Relaxed structures: Pt3SSe3Te2

Films of Pt3SSe3Te2 with (010) faces were cut to different thicknesses. Each has the bulk's composition, and bare surfaces. Indices refer to the conventional cell of the ordered crystal (Cm). The in-plane lattice was held at the bulk's, and all atoms relaxed.

The (010) surface of Pt3SSe3Te2 (Cm), 3.9 Å film, relaxed in PBEsol:
18
Lattice="4.975 -0.0056 0 -0.2348 19.8536 0 0 0 14.947" pbc="T T F"
Se 3.322 18.089 4.406
Pt 4.97 0.02 5.36
Te 1.365 2.177 5.508
S 1.311 18.219 5.528
Pt -0.183 16.512 5.625
Te 1.239 14.405 5.878
Se 3.509 1.407 6.702
Se 3.386 15.163 7.066
Pt 4.899 3.322 7.288
Pt 4.782 13.248 7.659
Se 3.503 5.237 7.881
Se 3.392 11.334 8.245
Te 1.356 4.478 9.069
Pt -0.066 6.585 9.322
S 1.429 8.292 9.419
Te 1.247 12.103 9.439
Pt 4.853 9.946 9.587
Se 3.44 8.162 10.541

The (010) surface of Pt3SSe3Te2 (Cm), 5.8 Å film, relaxed in PBEsol (doubtful: the cell's symmetry or starting geometry may have kept it from a lower structure):
27
Lattice="4.975 -0.0056 0 -0.2348 19.8536 0 0 0 16.894" pbc="T T F"
Te 1.012 1.043 6.305
Se 3.839 18.852 6.253
Se 3.429 5.276 6.722
Se 3.715 11.962 6.667
Te 1.403 14.638 6.662
Pt 4.561 3.135 6.764
Pt 4.802 9.801 6.844
Pt 0.173 16.868 6.796
S 0.98 7.851 6.851
Se 3.326 1.831 8.447
Te 1.294 4.462 8.447
Pt 4.731 6.584 8.447
Se 3.214 8.63 8.447
Te 1.475 11.13 8.447
Pt -0.008 13.289 8.447
Se 3.537 15.393 8.447
S 1.245 17.958 8.447
Pt 4.698 19.738 8.447
S 0.98 7.851 10.043
Pt 4.561 3.135 10.13
Pt 4.802 9.801 10.05
Pt 0.173 16.868 10.098
Se 3.429 5.276 10.172
Se 3.715 11.962 10.227
Te 1.403 14.638 10.232
Te 1.012 1.043 10.589
Se 3.839 18.852 10.641

The (010) surface of Pt3SSe3Te2 (Cm), 7.8 Å film, relaxed in PBEsol:
36
Lattice="4.975 -0.0056 0 -0.2348 19.8536 0 0 0 18.841" pbc="T T F"
Se 3.975 18.997 6.201
Te 1.152 0.966 6.548
S 0.873 7.863 6.573
Se 3.554 11.934 6.554
Te 1.069 14.656 6.61
Se 3.685 5.281 6.658
Pt 4.728 9.808 6.698
Pt 4.817 3.168 6.828
Pt -0.046 16.918 6.943
Te 1.329 11.1 8.288
Pt 4.884 6.624 8.385
Se 3.383 8.671 8.424
Pt 4.799 13.228 8.42
Te 1.459 4.51 8.477
Se 3.652 1.985 8.642
Se 3.491 15.381 8.557
Pt 4.698 19.702 8.681
S 0.992 17.756 8.806
S 1.109 7.83 10.035
Pt 4.816 9.776 10.16
Se 3.535 11.911 10.199
Se 3.609 5.454 10.284
Pt 4.916 3.302 10.421
Te 1.342 14.437 10.364
Se 3.265 18.598 10.417
Pt 4.767 16.551 10.456
Te 1.446 1.173 10.553
Pt 0.072 6.991 11.898
Pt 4.7 13.095 12.013
Pt 4.61 19.735 12.143
Te 1.187 4.729 12.231
Se 3.567 15.208 12.183
Se 3.672 2.007 12.287
Te 1.035 10.892 12.293
S 0.755 17.79 12.268
Se 4.092 9.07 12.64
